La3Pd2Ge2 (Immm)

La3Pd2Ge2 was derived from La3Ni2Ge2 (Immm) by replacing Ni by Pd.

Structure relaxed by r2SCAN in our DFT code. Relaxed separately: the hybrid HSE06 (our DFT code), PBEsol (our DFT code) and the hybrid HSE03+SOC (our DFT code).

Computing times, on virtual CPUs of a shared AMD EPYC server
Method | k-points | One run
r2SCAN (our DFT code) | 9×9×9 | 2.1 min on 1 CPU
r2SCAN (VASP) | 9×9×9 | not given
PBEsol (our DFT code) | 9×9×9 | 79 s on 1 CPU
r2SCAN+rVV10 (our DFT code) | 9×9×9 | 44 s on 2 CPUs
HSE06 (our DFT code) | 7×7×7 | 41 s on 8 CPUs
HSE03+SOC (our DFT code) | 7×7×7 | 7.8 min on 16 CPUs
One run is the wall time to compute the 7-atom cell from scratch, at fixed geometry with those k-points, plus any analysis of its bands, orbitals and charges, which differs between methods.

HSE06 tends to make a metal's bands too wide and its moments too large, so a GGA is often nearer to measurement. HSE03+SOC tends to make a metal's bands too wide and its moments too large, so a GGA is often nearer to measurement. HSE03 is the screened hybrid HSE with about the range that was first printed for it, which is shorter than HSE06's. The density of states is a broadened average over interpolated bands, and can be 20% or more from the value at the Fermi level itself.

Property | Method and value
Formation energy (eV/atom) | r2SCAN gives −0.924, HSE06 gives −0.984, PBEsol gives −0.836
Volume per atom (Å³) | r2SCAN gives 25.50, HSE06 gives 25.50, PBEsol gives 24.46, HSE03+SOC gives 25.52
Density of states at E_F (states/eV per atom) | r2SCAN gives 0.75, HSE06 gives 0.59, PBEsol gives 0.88, HSE03+SOC gives 0.68
Highest phonon at Γ (cm⁻¹) | HSE06 gives 197, PBEsol gives 204

It has no band gap in r2SCAN. It has none in HSE06 or HSE03+SOC either.

At 0 K, PBEsol finds almost no stiffness against one strain, though HSE06 finds no imaginary vibration at the zone centre.

The crystal is orthorhombic (Immm). Its primitive cell in fractional coordinates:
a, b, c = 4.497, 4.311, 9.721 Å; α, β, γ = 102.81°, 103.37°, 90°
Pd 0.572 0.572 0.144
Pd 0.428 0.428 0.856
Ge 0.1424 0.6424 0.2847
Ge 0.8576 0.3576 0.7153
La 0 0 0
La 0.3194 0.8194 0.6388
La 0.6806 0.1806 0.3612